Mo4PtAgAl10 (P4/mmm)

Mo4PtAgAl10 was derived from Mo4PtCuAl10 (P4/mmm; itself made from Mo2CuAl5 by substitution) by replacing Cu by Ag.

We optimised the atoms and lattice with plane-wave r2SCAN in VASP, keeping the symmetry. For comparison we relaxed it with PBEsol (VASP) and the machine-learned potential MACE-MPA-0.

Computing times, on virtual CPUs of a shared Intel Xeon server
Method | k-points | One run
r2SCAN (VASP) | 8×8×2 | not given
r2SCAN (GPAW) | 8×8×2 | 5 min on 8 CPUs
PBEsol (VASP) | 8×8×2 | not given
SCAN (VASP) | 8×8×2 | not given
MACE-MPA-0 | n/a | under 1 s on 1 CPU
One run is the wall time to compute the 16-atom cell from scratch, at fixed geometry with those k-points, plus any analysis of its bands, orbitals and charges, which differs between methods.

The density of states is a broadened average over interpolated bands, and can be 20% or more from the value at the Fermi level itself.

Tetragonal, P4/mmm (No. 123), with a = 3.845 Å, c = 16.439 Å
Al 4i (0, 1/2, 0.1187), 2h (1/2, 1/2, 0.2455), 4i (0, 1/2, 0.3770)
Ag 1b (0, 0, 1/2)
Mo 2g (0, 0, 0.2494), 1c (1/2, 1/2, 0), 1d (1/2, 1/2, 1/2)
Pt 1a (0, 0, 0)

Method | Formation energy (eV/atom) | Volume per atom (Å³) | Bulk modulus (GPa) | Density of states within 0.4 eV of E_F (states/eV per atom)
r2SCAN | −0.253 | 15.19 | n/a | 0.38
PBEsol | −0.220 | 15.10 | n/a | 0.46
MACE-MPA-0 | −0.206 | 15.20 | 161 | n/a

It has no band gap in r2SCAN, and the states at the Fermi level are mainly Mo d and Pt d. The force field EAM disagrees on the bulk modulus, giving 86 GPa.

At 0 K, MACE-MPA-0 finds it unstable, with imaginary vibration at the zone centre (down to 44i cm⁻¹).